Relaxed structures: Ga5AlN3As3

In Ga5AlN3As3, every As atom was replaced by P or Sb. Each began in the structure of Ga5AlN3As3, and the atoms and the lattice relaxed within its symmetry.

Ga5AlN3As3 (P3m1), relaxed in BEEF-vdW (VASP):
{"group": "P3m1", "cell": {"a": 3.62, "c": 18.345}, "sites": [["Al", "1a", 0, 0, 0.8181], ["As", "1a", 0, 0, 0.29], ["As", "1a", 0, 0, 0.6255], ["As", "1a", 0, 0, 0.9541], ["Ga", "1a", 0, 0, 0.153], ["Ga", "1a", 0, 0, 0.4881], ["Ga", "1c", "2/3", "1/3", 0.0159], ["Ga", "1c", "2/3", "1/3", 0.3516], ["Ga", "1c", "2/3", "1/3", 0.6855], ["N", "1c", "2/3", "1/3", 0.1238], ["N", "1c", "2/3", "1/3", 0.4597], ["N", "1c", "2/3", "1/3", 0.7946]]}

Ga5AlN3P3 (P3m1), relaxed in r2SCAN (VASP):
{"group": "P3m1", "cell": {"a": 3.497, "c": 17.494}, "sites": [["Al", "1a", 0, 0, 0.8207], ["Ga", "1a", 0, 0, 0.1563], ["Ga", "1a", 0, 0, 0.4906], ["Ga", "1c", "2/3", "1/3", 0.0126], ["Ga", "1c", "2/3", "1/3", 0.3472], ["Ga", "1c", "2/3", "1/3", 0.6814], ["N", "1c", "2/3", "1/3", 0.1249], ["N", "1c", "2/3", "1/3", 0.4595], ["N", "1c", "2/3", "1/3", 0.7943], ["P", "1a", 0, 0, 0.2911], ["P", "1a", 0, 0, 0.6256], ["P", "1a", 0, 0, 0.9558]]}

Ga5AlN3P3 (P3m1), relaxed in PBEsol (VASP):
{"group": "P3m1", "cell": {"a": 3.487, "c": 17.492}, "sites": [["Al", "1a", 0, 0, 0.82], ["Ga", "1a", 0, 0, 0.1561], ["Ga", "1a", 0, 0, 0.4902], ["Ga", "1c", "2/3", "1/3", 0.0134], ["Ga", "1c", "2/3", "1/3", 0.3478], ["Ga", "1c", "2/3", "1/3", 0.6817], ["N", "1c", "2/3", "1/3", 0.1253], ["N", "1c", "2/3", "1/3", 0.4597], ["N", "1c", "2/3", "1/3", 0.7942], ["P", "1a", 0, 0, 0.2908], ["P", "1a", 0, 0, 0.6252], ["P", "1a", 0, 0, 0.9556]]}

Ga5AlN3P3 (P3m1), relaxed in BEEF-vdW (VASP):
{"group": "P3m1", "cell": {"a": 3.543, "c": 17.71}, "sites": [["Al", "1a", 0, 0, 0.821], ["Ga", "1a", 0, 0, 0.1563], ["Ga", "1a", 0, 0, 0.4911], ["Ga", "1c", "2/3", "1/3", 0.0121], ["Ga", "1c", "2/3", "1/3", 0.347], ["Ga", "1c", "2/3", "1/3", 0.6816], ["N", "1c", "2/3", "1/3", 0.1243], ["N", "1c", "2/3", "1/3", 0.4594], ["N", "1c", "2/3", "1/3", 0.7946], ["P", "1a", 0, 0, 0.2911], ["P", "1a", 0, 0, 0.6261], ["P", "1a", 0, 0, 0.9554]]}

Ga5AlN3P3 (P3m1), held on the lattice of Ga5AlN3As3, relaxed in r2SCAN (VASP):
{"group": "P3m1", "cell": {"a": 3.569, "c": 17.981}, "sites": [["Al", "1a", 0, 0, 0.8212], ["Ga", "1a", 0, 0, 0.1563], ["Ga", "1a", 0, 0, 0.4908], ["Ga", "1c", "2/3", "1/3", 0.0126], ["Ga", "1c", "2/3", "1/3", 0.347], ["Ga", "1c", "2/3", "1/3", 0.6813], ["N", "1c", "2/3", "1/3", 0.1239], ["N", "1c", "2/3", "1/3", 0.4584], ["N", "1c", "2/3", "1/3", 0.7934], ["P", "1a", 0, 0, 0.2918], ["P", "1a", 0, 0, 0.6265], ["P", "1a", 0, 0, 0.9567]]}

Ga5AlN3P3 (P3m1), held on the lattice of Ga5AlN3As3, relaxed in PBEsol (VASP):
{"group": "P3m1", "cell": {"a": 3.551, "c": 18.059}, "sites": [["Al", "1a", 0, 0, 0.8206], ["Ga", "1a", 0, 0, 0.1563], ["Ga", "1a", 0, 0, 0.4901], ["Ga", "1c", "2/3", "1/3", 0.0137], ["Ga", "1c", "2/3", "1/3", 0.3478], ["Ga", "1c", "2/3", "1/3", 0.6817], ["N", "1c", "2/3", "1/3", 0.1241], ["N", "1c", "2/3", "1/3", 0.4585], ["N", "1c", "2/3", "1/3", 0.7931], ["P", "1a", 0, 0, 0.2915], ["P", "1a", 0, 0, 0.626], ["P", "1a", 0, 0, 0.9565]]}

Ga5AlN3P3 (P3m1), held on the lattice of Ga5AlN3As3, relaxed in BEEF-vdW (VASP):
{"group": "P3m1", "cell": {"a": 3.62, "c": 18.347}, "sites": [["Al", "1a", 0, 0, 0.8218], ["Ga", "1a", 0, 0, 0.1563], ["Ga", "1a", 0, 0, 0.4912], ["Ga", "1c", "2/3", "1/3", 0.0121], ["Ga", "1c", "2/3", "1/3", 0.347], ["Ga", "1c", "2/3", "1/3", 0.6818], ["N", "1c", "2/3", "1/3", 0.1229], ["N", "1c", "2/3", "1/3", 0.4581], ["N", "1c", "2/3", "1/3", 0.7937], ["P", "1a", 0, 0, 0.2918], ["P", "1a", 0, 0, 0.6272], ["P", "1a", 0, 0, 0.9562]]}
